Relaxed structures: AgZn2AlO4

In AgZn2AlO4, every Zn atom was replaced by Mg, Ni, Cu or Hg. Each began in the structure of AgZn2AlO4, and the atoms and the lattice relaxed within its symmetry.

AgZn2AlO4 (I-42m), relaxed in HISS (our DFT code):
{"group": "I-42m", "cell": {"a": 4.786, "c": 8.403}, "sites": [["Ag", "2a", 0, 0, 0], ["Al", "2b", 0, 0, 0.5], ["O", "8i", 0.2024, 0.2024, 0.6313], ["Zn", "4d", 0, 0.5, 0.25]]}

AgZn2AlO4 (I-42m), relaxed in HSE06 (our DFT code):
{"group": "I-42m", "cell": {"a": 4.812, "c": 8.449}, "sites": [["Ag", "2a", 0, 0, 0], ["Al", "2b", 0, 0, 0.5], ["O", "8i", 0.2023, 0.2023, 0.6312], ["Zn", "4d", 0, 0.5, 0.25]]}

AgZn2AlO4 (I-42m), relaxed in LDA (SIESTA):
{"group": "I-42m", "cell": {"a": 4.734, "c": 8.335}, "sites": [["Ag", "2a", 0, 0, 0], ["Al", "2b", 0, 0, 0.5], ["O", "8i", 0.2058, 0.2058, 0.6322], ["Zn", "4d", 0, 0.5, 0.25]]}

AgMg2AlO4 (I-42m), relaxed in PBEsol (our DFT code):
{"group": "I-42m", "cell": {"a": 4.775, "c": 8.539}, "sites": [["Ag", "2a", 0, 0, 0], ["Al", "2b", 0, 0, 0.5], ["Mg", "4d", 0, 0.5, 0.25], ["O", "8i", 0.2042, 0.2042, 0.631]]}

AgMg2AlO4 (I-42m), relaxed in r2SCAN+rVV10 (our DFT code):
{"group": "I-42m", "cell": {"a": 4.794, "c": 8.407}, "sites": [["Ag", "2a", 0, 0, 0], ["Al", "2b", 0, 0, 0.5], ["Mg", "4d", 0, 0.5, 0.25], ["O", "8i", 0.2028, 0.2028, 0.632]]}

AgMg2AlO4 (I-42m), relaxed in HISS (our DFT code):
{"group": "I-42m", "cell": {"a": 4.789, "c": 8.418}, "sites": [["Ag", "2a", 0, 0, 0], ["Al", "2b", 0, 0, 0.5], ["Mg", "4d", 0, 0.5, 0.25], ["O", "8i", 0.2025, 0.2025, 0.6311]]}

AgMg2AlO4 (I-42m), relaxed in HSE06 (our DFT code):
{"group": "I-42m", "cell": {"a": 4.799, "c": 8.475}, "sites": [["Ag", "2a", 0, 0, 0], ["Al", "2b", 0, 0, 0.5], ["Mg", "4d", 0, 0.5, 0.25], ["O", "8i", 0.2024, 0.2024, 0.6315]]}

AgNi2AlO4 (I-42m), spin-polarized, relaxed in PBEsol (our DFT code):
{"group": "I-42m", "cell": {"a": 4.842, "c": 7.815}, "sites": [["Ag", "2a", 0, 0, 0], ["Al", "2b", 0, 0, 0.5], ["Ni", "4d", 0, 0.5, 0.25], ["O", "8i", 0.2037, 0.2037, 0.6407]]}

AgNi2AlO4 (I-42m), spin-polarized, relaxed in r2SCAN+rVV10 (our DFT code):
{"group": "I-42m", "cell": {"a": 4.882, "c": 7.714}, "sites": [["Ag", "2a", 0, 0, 0], ["Al", "2b", 0, 0, 0.5], ["Ni", "4d", 0, 0.5, 0.25], ["O", "8i", 0.2017, 0.2017, 0.6404]]}

AgCu2AlO4 (I-42m), spin-polarized, relaxed in PBEsol (our DFT code):
{"group": "I-42m", "cell": {"a": 5.094, "c": 6.884}, "sites": [["Ag", "2a", 0, 0, 0], ["Al", "2b", 0, 0, 0.5], ["Cu", "4d", 0, 0.5, 0.25], ["O", "8i", 0.1998, 0.1998, 0.6534]]}

AgCu2AlO4 (I-42m), spin-polarized, relaxed in r2SCAN+rVV10 (our DFT code):
{"group": "I-42m", "cell": {"a": 5.129, "c": 6.731}, "sites": [["Ag", "2a", 0, 0, 0], ["Al", "2b", 0, 0, 0.5], ["Cu", "4d", 0, 0.5, 0.25], ["O", "8i", 0.1958, 0.1958, 0.6576]]}

AgCu2AlO4 (I-42m), spin-polarized, relaxed in HISS (our DFT code):
{"group": "I-42m", "cell": {"a": 5.084, "c": 6.957}, "sites": [["Ag", "2a", 0, 0, 0], ["Al", "2b", 0, 0, 0.5], ["Cu", "4d", 0, 0.5, 0.25], ["O", "8i", 0.1959, 0.1959, 0.6529]]}

AgCu2AlO4 (I-42m), spin-polarized, relaxed in HSE06 (our DFT code):
{"group": "I-42m", "cell": {"a": 5.113, "c": 6.962}, "sites": [["Ag", "2a", 0, 0, 0], ["Al", "2b", 0, 0, 0.5], ["Cu", "4d", 0, 0.5, 0.25], ["O", "8i", 0.1957, 0.1957, 0.6535]]}

AgHg2AlO4 (I-42m), relaxed in PBEsol (our DFT code):
{"group": "I-42m", "cell": {"a": 5.11, "c": 9.087}, "sites": [["Ag", "2a", 0, 0, 0], ["Al", "2b", 0, 0, 0.5], ["Hg", "4d", 0, 0.5, 0.25], ["O", "8i", 0.2057, 0.2057, 0.6075]]}

AgHg2AlO4 (I-42m), relaxed in r2SCAN+rVV10 (our DFT code):
{"group": "I-42m", "cell": {"a": 5.191, "c": 8.762}, "sites": [["Ag", "2a", 0, 0, 0], ["Al", "2b", 0, 0, 0.5], ["Hg", "4d", 0, 0.5, 0.25], ["O", "8i", 0.2028, 0.2028, 0.6084]]}

AgHg2AlO4 (I-42m), relaxed in HISS (our DFT code):
{"group": "I-42m", "cell": {"a": 5.158, "c": 8.863}, "sites": [["Ag", "2a", 0, 0, 0], ["Al", "2b", 0, 0, 0.5], ["Hg", "4d", 0, 0.5, 0.25], ["O", "8i", 0.1997, 0.1997, 0.6118]]}

AgHg2AlO4 (I-42m), relaxed in HSE06 (our DFT code):
{"group": "I-42m", "cell": {"a": 5.187, "c": 8.935}, "sites": [["Ag", "2a", 0, 0, 0], ["Al", "2b", 0, 0, 0.5], ["Hg", "4d", 0, 0.5, 0.25], ["O", "8i", 0.2, 0.2, 0.611]]}

AgHg2AlO4 (I-42m), relaxed in LDA (SIESTA):
{"group": "I-42m", "cell": {"a": 5.162, "c": 8.503}, "sites": [["Ag", "2a", 0, 0, 0], ["Al", "2b", 0, 0, 0.5], ["Hg", "4d", 0, 0.5, 0.25], ["O", "8i", 0.2093, 0.2093, 0.6056]]}

AgNi2AlO4 (I-42m), held on the lattice of AgZn2AlO4, spin-polarized, relaxed in r2SCAN (our DFT code):
{"group": "I-42m", "cell": {"a": 4.817, "c": 8.353}, "sites": [["Ag", "2a", 0, 0, 0], ["Al", "2b", 0, 0, 0.5], ["Ni", "4d", 0, 0.5, 0.25], ["O", "8i", 0.2013, 0.2013, 0.6367]]}

AgNi2AlO4 (I-42m), held on the lattice of AgZn2AlO4, spin-polarized, relaxed in PBEsol (our DFT code):
{"group": "I-42m", "cell": {"a": 4.772, "c": 8.478}, "sites": [["Ag", "2a", 0, 0, 0], ["Al", "2b", 0, 0, 0.5], ["Ni", "4d", 0, 0.5, 0.25], ["O", "8i", 0.2035, 0.2035, 0.637]]}

AgNi2AlO4 (I-42m), held on the lattice of AgZn2AlO4, spin-polarized, relaxed in r2SCAN+rVV10 (our DFT code):
{"group": "I-42m", "cell": {"a": 4.811, "c": 8.29}, "sites": [["Ag", "2a", 0, 0, 0], ["Al", "2b", 0, 0, 0.5], ["Ni", "4d", 0, 0.5, 0.25], ["O", "8i", 0.2016, 0.2016, 0.6371]]}
